Relaxed structures: HfNiGa

In HfNiGa, a fraction x of the Hf atoms was replaced by Zr. Every composition used one cell of 9 atoms with 3 of these sites, and the atoms and the lattice relaxed.

HfNiGa (P-62m), relaxed in PBEsol (VASP):
{"group": "P-62m", "cell": {"a": 6.784, "c": 3.362}, "sites": [["Ga", "3g", 0, 0.261, 0.5], ["Hf", "3f", 0, 0.5977, 0], ["Ni", "1a", 0, 0, 0], ["Ni", "2d", "1/3", "2/3", 0.5]]}

Hf2ZrNi3Ga3 (Amm2), relaxed in PBEsol (VASP):
{"group": "Amm2", "cell": {"a": 3.381, "b": 11.793, "c": 6.776}, "sites": [["Ga", "2b", 0.5, 0, 0.7396], ["Ga", "4e", 0.5, 0.1302, 0.13], ["Hf", "4d", 0, 0.2013, 0.7987], ["Ni", "2a", 0, 0, 0.9981], ["Ni", "4e", 0.5, 0.1682, 0.5008], ["Zr", "2a", 0, 0, 0.4032]]}

HfZr2Ni3Ga3 (Amm2), relaxed in PBEsol (VASP):
{"group": "Amm2", "cell": {"a": 3.401, "b": 11.752, "c": 6.815}, "sites": [["Ga", "2b", 0.5, 0, 0.7404], ["Ga", "4e", 0.5, 0.1298, 0.1301], ["Hf", "2a", 0, 0, 0.4029], ["Ni", "2a", 0, 0, 0.002], ["Ni", "4e", 0.5, 0.1651, 0.4991], ["Zr", "4d", 0, 0.2017, 0.7982]]}

ZrNiGa (P-62m), relaxed in r2SCAN (VASP):
{"group": "P-62m", "cell": {"a": 6.851, "c": 3.44}, "sites": [["Ga", "3g", 0, 0.2583, 0.5], ["Ni", "1a", 0, 0, 0], ["Ni", "2d", "1/3", "2/3", 0.5], ["Zr", "3f", 0, 0.5963, 0]]}

ZrNiGa (P-62m), relaxed in PBEsol (VASP):
{"group": "P-62m", "cell": {"a": 6.807, "c": 3.42}, "sites": [["Ga", "3g", 0, 0.259, 0.5], ["Ni", "1a", 0, 0, 0], ["Ni", "2d", "1/3", "2/3", 0.5], ["Zr", "3f", 0, 0.5962, 0]]}
